Relaxed structures: ThCu2Sb2

Biaxial strain was applied to ThCu2Sb2 in the (0001) plane. Positive strain is tensile. The atoms and the rest of the lattice relaxed, so that the only stress is the imposed one.

ThCu2Sb2 (P-3m1), relaxed in OFR2 (VASP):
{"group": "P-3m1", "cell": {"a": 4.39, "c": 6.88}, "sites": [["Cu", "2d", "1/3", "2/3", 0.3161], ["Sb", "2d", "1/3", "2/3", 0.7193], ["Th", "1a", 0, 0, 0]]}

ThCu2Sb2 (P-3m1), +0.75% biaxial strain in the (0001) plane, relaxed in r2SCAN (VASP):
{"group": "P-3m1", "cell": {"a": 4.453, "c": 6.936}, "sites": [["Cu", "2d", "1/3", "2/3", 0.3202], ["Sb", "2d", "1/3", "2/3", 0.7221], ["Th", "1a", 0, 0, 0]]}

ThCu2Sb2 (P-3m1), +0.75% biaxial strain in the (0001) plane, relaxed in PBEsol (VASP):
{"group": "P-3m1", "cell": {"a": 4.416, "c": 6.778}, "sites": [["Cu", "2d", "1/3", "2/3", 0.2983], ["Sb", "2d", "1/3", "2/3", 0.7121], ["Th", "1a", 0, 0, 0]]}

ThCu2Sb2 (P-3m1), +0.75% biaxial strain in the (0001) plane, relaxed in OFR2 (VASP):
{"group": "P-3m1", "cell": {"a": 4.424, "c": 6.84}, "sites": [["Cu", "2d", "1/3", "2/3", 0.3144], ["Sb", "2d", "1/3", "2/3", 0.7201], ["Th", "1a", 0, 0, 0]]}

ThCu2Sb2 (P-3m1), +1.5% biaxial strain in the (0001) plane, relaxed in r2SCAN (VASP):
{"group": "P-3m1", "cell": {"a": 4.487, "c": 6.9}, "sites": [["Cu", "2d", "1/3", "2/3", 0.319], ["Sb", "2d", "1/3", "2/3", 0.7231], ["Th", "1a", 0, 0, 0]]}

ThCu2Sb2 (P-3m1), +1.5% biaxial strain in the (0001) plane, relaxed in PBEsol (VASP):
{"group": "P-3m1", "cell": {"a": 4.449, "c": 6.741}, "sites": [["Cu", "2d", "1/3", "2/3", 0.2976], ["Sb", "2d", "1/3", "2/3", 0.7134], ["Th", "1a", 0, 0, 0]]}

ThCu2Sb2 (P-3m1), +1.5% biaxial strain in the (0001) plane, relaxed in OFR2 (VASP):
{"group": "P-3m1", "cell": {"a": 4.457, "c": 6.795}, "sites": [["Cu", "2d", "1/3", "2/3", 0.3109], ["Sb", "2d", "1/3", "2/3", 0.7204], ["Th", "1a", 0, 0, 0]]}

ThCu2Sb2 (P-3m1), +2.25% biaxial strain in the (0001) plane, relaxed in r2SCAN (VASP):
{"group": "P-3m1", "cell": {"a": 4.52, "c": 6.863}, "sites": [["Cu", "2d", "1/3", "2/3", 0.3176], ["Sb", "2d", "1/3", "2/3", 0.7239], ["Th", "1a", 0, 0, 0]]}

ThCu2Sb2 (P-3m1), +2.25% biaxial strain in the (0001) plane, relaxed in PBEsol (VASP):
{"group": "P-3m1", "cell": {"a": 4.482, "c": 6.699}, "sites": [["Cu", "2d", "1/3", "2/3", 0.2961], ["Sb", "2d", "1/3", "2/3", 0.7144], ["Th", "1a", 0, 0, 0]]}

ThCu2Sb2 (P-3m1), +2.25% biaxial strain in the (0001) plane, relaxed in OFR2 (VASP):
{"group": "P-3m1", "cell": {"a": 4.49, "c": 6.756}, "sites": [["Cu", "2d", "1/3", "2/3", 0.3095], ["Sb", "2d", "1/3", "2/3", 0.7213], ["Th", "1a", 0, 0, 0]]}

ThCu2Sb2 (P-3m1), +2.25% biaxial strain in the (0001) plane, other dimensions held, relaxed in r2SCAN (VASP):
{"group": "P-3m1", "cell": {"a": 4.52, "c": 6.971}, "sites": [["Cu", "2d", "1/3", "2/3", 0.3194], ["Sb", "2d", "1/3", "2/3", 0.7248], ["Th", "1a", 0, 0, 0]]}

ThCu2Sb2 (P-3m1), +2.25% biaxial strain in the (0001) plane, other dimensions held, relaxed in PBEsol (VASP):
{"group": "P-3m1", "cell": {"a": 4.482, "c": 6.816}, "sites": [["Cu", "2d", "1/3", "2/3", 0.2985], ["Sb", "2d", "1/3", "2/3", 0.7157], ["Th", "1a", 0, 0, 0]]}

ThCu2Sb2 (P-3m1), +2.25% biaxial strain in the (0001) plane, other dimensions held, relaxed in OFR2 (VASP):
{"group": "P-3m1", "cell": {"a": 4.49, "c": 6.879}, "sites": [["Cu", "2d", "1/3", "2/3", 0.3141], ["Sb", "2d", "1/3", "2/3", 0.723], ["Th", "1a", 0, 0, 0]]}
